Relaxed structures: VTiGe2

Films of VTiGe2 with (100) faces were cut to different thicknesses. Each has the bulk's composition, and bare surfaces. Indices refer to the conventional cell of the ordered crystal (Immm). The in-plane lattice was held at the bulk's, and all atoms relaxed.

The (100) surface of VTiGe2 (Immm), 3.6 Å film, relaxed in PBE (GPAW):
8
Lattice="4.6092 0 0 0 7.5189 0 0 0 14.7751" pbc="T T F"
Ge 4.375 1.937 6.433
Ge 4.375 5.582 6.433
Ti 2.071 0 6.516
V 2.071 3.759 6.735
V 4.375 0 8.04
Ge 2.071 1.822 8.342
Ti 4.375 3.759 8.259
Ge 2.071 5.696 8.342

The (100) surface of VTiGe2 (Immm), 5.3 Å film, relaxed in PBE (GPAW):
12
Lattice="4.6092 0 0 0 7.5189 0 0 0 16.5503" pbc="T T F"
Ge 4.375 1.882 6.368
Ge 4.375 5.637 6.368
Ti 2.071 0 6.542
V 2.071 3.759 6.658
V 4.375 0 8.275
Ge 2.071 1.869 8.275
Ti 4.375 3.759 8.275
Ge 2.071 5.65 8.275
V 2.071 3.759 9.893
Ti 2.071 0 10.009
Ge 4.375 1.882 10.182
Ge 4.375 5.637 10.182

The (100) surface of VTiGe2 (Immm), 7.1 Å film, relaxed in PBE (GPAW):
16
Lattice="4.6092 0 0 0 7.5189 0 0 0 18.3254" pbc="T T F"
Ge 4.375 1.901 6.376
Ge 4.375 5.617 6.376
Ti 2.071 0 6.515
V 2.071 3.759 6.608
Ge 2.071 1.904 8.239
Ge 2.071 5.615 8.239
V 4.375 0 8.286
Ti 4.375 3.759 8.322
Ti 2.071 0 10.003
V 2.071 3.759 10.04
Ge 4.375 1.856 10.086
Ge 4.375 5.663 10.086
V 4.375 0 11.717
Ti 4.375 3.759 11.81
Ge 2.071 1.858 11.95
Ge 2.071 5.661 11.95
